Relaxed structures: TiH2

One point defect at a time was put into strained TiH2: H vacancy; Ti vacancy. The perfect cell has 24 atoms. Its lattice was held, and the atoms relaxed.

TiH2 (I4/mmm), under +1.6% of biaxial strain in the (001) plane, relaxed in PBEsol (VASP):
{"group": "I4/mmm", "cell": {"a": 3.227, "c": 4.052}, "sites": [["H", "4d", 0, 0.5, 0.25], ["Ti", "2a", 0, 0, 0]]}

A neutral H vacancy in TiH2 (I4/mmm), under +1.6% of biaxial strain in the (001) plane, 24-atom cell, relaxed in PBEsol (VASP):
{"group": "I-4m2", "cell": {"a": 6.454, "c": 8.104}, "sites": [["H", "2b", 0, 0, 0.5], ["H", "2c", 0, 0.5, 0.25], ["H", "2d", 0, 0.5, 0.75], ["H", "4e", 0, 0, 0.2432], ["H", "4f", 0, 0.5, 0.5021], ["H", "8g", 0.2497, 0.2497, 0.5], ["H", "8h", 0.2486, 0.2514, 0.25], ["Ti", "8i", 0, 0.2485, 0.1214], ["Ti", "8i", 0, 0.2488, 0.6274]]}

A neutral Ti vacancy in TiH2 (I4/mmm), under +1.6% of biaxial strain in the (001) plane, 24-atom cell, relaxed in PBEsol (VASP):
{"group": "I4/mmm", "cell": {"a": 6.454, "c": 8.104}, "sites": [["H", "16n", 0, 0.2471, 0.3747], ["H", "16n", 0, 0.2505, 0.1222], ["Ti", "2b", 0, 0, 0.5], ["Ti", "4c", 0, 0.5, 0], ["Ti", "8f", 0.25, 0.25, 0.25]]}
